Relaxed structures: ScPdSb

In strained ScPdSb, one Pd atom in 8 was replaced by Cu or Au. All runs used one cell of 24 atoms, in which the atoms and the lattice normal to the strained plane relaxed.

Cu substituting for Pd in ScPdSb (Imm2), under +0.75% of biaxial strain in the (110) plane (on the ordered crystal's own axes), 1 in 8, spin-polarized, relaxed in PBEsol (VASP):
{"group": "Imm2", "cell": {"a": 8.811, "b": 8.965, "c": 12.678}, "sites": [["Cu", "2b", 0, 0.5, 0.1254], ["Pd", "2a", 0, 0, 0.1244], ["Pd", "2a", 0, 0, 0.6252], ["Pd", "2b", 0, 0.5, 0.6247], ["Pd", "8e", 0.2496, 0.2497, 0.8748], ["Sb", "4c", 0.2466, 0.5, 0.2489], ["Sb", "4c", 0.2497, 0.5, 0.7507], ["Sb", "4d", 0, 0.2501, 0.501], ["Sb", "4d", 0, 0.2535, 0.0027], ["Sc", "4c", 0.2493, 0.5, 0.4996], ["Sc", "4c", 0.2496, 0, 0.4991], ["Sc", "4d", 0, 0.2491, 0.2496], ["Sc", "4d", 0, 0.2507, 0.7488]]}

Au substituting for Pd in ScPdSb (Imm2), under +0.75% of biaxial strain in the (110) plane (on the ordered crystal's own axes), 1 in 8, spin-polarized, relaxed in PBEsol (VASP):
{"group": "Imm2", "cell": {"a": 8.896, "b": 8.965, "c": 12.678}, "sites": [["Au", "2b", 0, 0.5, 0.1251], ["Pd", "2a", 0, 0, 0.1255], ["Pd", "2a", 0, 0, 0.6244], ["Pd", "2b", 0, 0.5, 0.625], ["Pd", "8e", 0.2494, 0.2494, 0.3749], ["Sb", "4c", 0.2438, 0, 0.7535], ["Sb", "4c", 0.25, 0.5, 0.7503], ["Sb", "4d", 0, 0.244, 0.9973], ["Sb", "4d", 0, 0.25, 0.5004], ["Sc", "4c", 0.2465, 0, 0.4979], ["Sc", "4c", 0.2486, 0.5, 0.5004], ["Sc", "4d", 0, 0.2466, 0.2514], ["Sc", "4d", 0, 0.2514, 0.749]]}
